Relaxed structures: NdN

In NdN, a fraction x of the Nd atoms was replaced by Gd. Every composition used one cell of 8 atoms with 4 of these sites, and the atoms and the lattice relaxed.

NdN (Fm-3m), spin-polarized, relaxed in PBE (VASP):
{"group": "Fm-3m", "cell": {"a": 5.098}, "sites": [["N", "4a", 0, 0, 0], ["Nd", "4b", 0, 0, 0.5]]}

GdN (Fm-3m), spin-polarized, relaxed in PBE (VASP):
{"group": "Fm-3m", "cell": {"a": 4.983}, "sites": [["Gd", "4b", 0, 0, 0.5], ["N", "4a", 0, 0, 0]]}
